Relaxed structures: SnSi2GeO8

In SnSi2GeO8, every Sn atom was replaced by Ti, Zr or Hf. Each began in the structure of SnSi2GeO8, and the atoms and the lattice relaxed within its symmetry.

TiSi2GeO8 (P-1), relaxed in PBEsol (VASP):
{"group": "P-1", "cell": {"a": 4.361, "b": 5.152, "c": 5.164, "alpha": 66.27, "beta": 89.5, "gamma": 89.73}, "sites": [["Ge", "1f", 0.5, 0, 0.5], ["O", "2i", 0.1845, 0.1325, 0.6683], ["O", "2i", 0.2035, 0.6694, 0.1346], ["O", "2i", 0.2923, 0.1645, 0.1421], ["O", "2i", 0.3285, 0.6384, 0.6653], ["Si", "1a", 0, 0, 0], ["Si", "1e", 0.5, 0.5, 0], ["Ti", "1g", 0, 0.5, 0.5]]}

ZrSi2GeO8 (P-1), unstable to distortion according to a learned potential, relaxed in PBEsol (VASP):
{"group": "P-1", "cell": {"a": 4.429, "b": 5.222, "c": 5.228, "alpha": 68.31, "beta": 88.0, "gamma": 88.32}, "sites": [["Ge", "1f", 0.5, 0, 0.5], ["O", "2i", 0.1929, 0.1178, 0.6828], ["O", "2i", 0.2121, 0.6853, 0.1192], ["O", "2i", 0.2774, 0.1717, 0.1499], ["O", "2i", 0.3518, 0.6362, 0.6649], ["Si", "1a", 0, 0, 0], ["Si", "1e", 0.5, 0.5, 0], ["Zr", "1g", 0, 0.5, 0.5]]}

HfSi2GeO8 (P-1), relaxed in r2SCAN (VASP):
{"group": "P-1", "cell": {"a": 4.413, "b": 5.21, "c": 5.21, "alpha": 67.77, "beta": 88.54, "gamma": 88.35}, "sites": [["Ge", "1e", 0.5, 0.5, 0], ["Hf", "1g", 0, 0.5, 0.5], ["O", "2i", 0.1912, 0.6803, 0.1188], ["O", "2i", 0.2102, 0.1207, 0.6814], ["O", "2i", 0.2818, 0.1483, 0.169], ["O", "2i", 0.3479, 0.6649, 0.6371], ["Si", "1a", 0, 0, 0], ["Si", "1f", 0.5, 0, 0.5]]}

TiSi2GeO8 (P-1), held on the lattice of SnSi2GeO8, relaxed in r2SCAN (VASP):
{"group": "P-1", "cell": {"a": 4.414, "b": 5.196, "c": 5.198, "alpha": 67.32, "beta": 88.99, "gamma": 88.93}, "sites": [["Ge", "1e", 0.5, 0.5, 0], ["O", "2i", 0.1831, 0.6702, 0.1315], ["O", "2i", 0.2025, 0.1331, 0.6707], ["O", "2i", 0.2936, 0.1435, 0.1648], ["O", "2i", 0.331, 0.6652, 0.6385], ["Si", "1a", 0, 0, 0], ["Si", "1f", 0.5, 0, 0.5], ["Ti", "1g", 0, 0.5, 0.5]]}

TiSi2GeO8 (P-1), held on the lattice of SnSi2GeO8, relaxed in PBEsol (VASP):
{"group": "P-1", "cell": {"a": 4.426, "b": 5.207, "c": 5.208, "alpha": 67.41, "beta": 88.95, "gamma": 89.06}, "sites": [["Ge", "1f", 0.5, 0, 0.5], ["O", "2i", 0.1823, 0.1328, 0.6691], ["O", "2i", 0.2017, 0.6701, 0.1344], ["O", "2i", 0.2937, 0.165, 0.1428], ["O", "2i", 0.3303, 0.6382, 0.6651], ["Si", "1a", 0, 0, 0], ["Si", "1e", 0.5, 0.5, 0], ["Ti", "1g", 0, 0.5, 0.5]]}
